Triclinic Ba2Se2S from first principles

This crystal was modelled from Ba2Se3 (P-1) by replacing 33.3% of the Se by S in an ordered pattern.

Structure relaxed by PBEsol in our DFT code. Also run on that structure: the hybrid HSE06 (our DFT code). Relaxed separately: the machine-learned potential PET-OMat-S.

Computing times, on virtual CPUs of a shared Intel Xeon server
Method | k-points | One run
PBEsol (our DFT code) | 5×5×4 | 89 s on 1 CPU
r2SCAN (our DFT code) | 5×5×4 | 86 s on 1 CPU
TM (VASP) | 5×5×4 | not given
HSE06 (our DFT code) | 3×3×2 | 92 s on 1 CPU
DD-RSH-CAM (our DFT code) | 3×3×2 | 93 s on 1 CPU
PET-OMat-S | n/a | under 1 s on 1 CPU
One run is the wall time to compute the 5-atom cell from scratch, at fixed geometry with those k-points, plus any analysis of its bands, orbitals and charges, which differs between methods. One run of DD-RSH-CAM (our DFT code) leaves out the run for its permittivity.

The cell's proportions changed by 23% as it relaxed. A machine-learned potential finds that this structure, once disturbed, distorts and gains at least 49 meV per atom. The formation energy's elemental references include the S8 molecule.

The crystal is triclinic (P-1). Its primitive cell in fractional coordinates:
a, b, c = 4.625, 5.39, 6.614 Å; α, β, γ = 86.5°, 78.23°, 78.35°
S 0 0 0
Se 0.2659 0.2951 0.7362
Se 0.7341 0.7049 0.2638
Ba 0.3446 0.2691 0.2388
Ba 0.6554 0.7309 0.7612

Ba has 2 S at 3.06 to 3.21 and 5 Se at 3.22 to 3.41 Å.

Band gap (eV): PBEsol gives 1.47, HSE06 gives 2.26
Formation energy (eV/atom): PBEsol gives −1.623, PET-OMat-S gives −1.565
Volume per atom (Å³): PBEsol gives 31.61, PET-OMat-S gives 33.93
Bulk modulus (GPa): PBEsol gives 39, PET-OMat-S gives 35
Harmonic-mean electron mass (m_e): PBEsol gives 0.374
Harmonic-mean hole mass (m_e): PBEsol gives 1.03

In PBEsol the gap is indirect; the valence edge is mainly Se p and S p; the conduction edge is mainly S p and Se p. The cohesive energies that follow leave out zero-point motion and spin-orbit coupling. Auxiliary-field quantum Monte Carlo (AFQMC, in our DFT code with VASP) gives a cohesive energy of 4.18 ± 0.08 eV/atom at the PBEsol geometry, while PBEsol gives 4.34, r2SCAN gives 4.24, Hartree-Fock gives 2.60 and the RPA on Hartree-Fock's orbitals gives 3.88.

At 0 K, PBEsol finds a vibration that is very soft or unstable.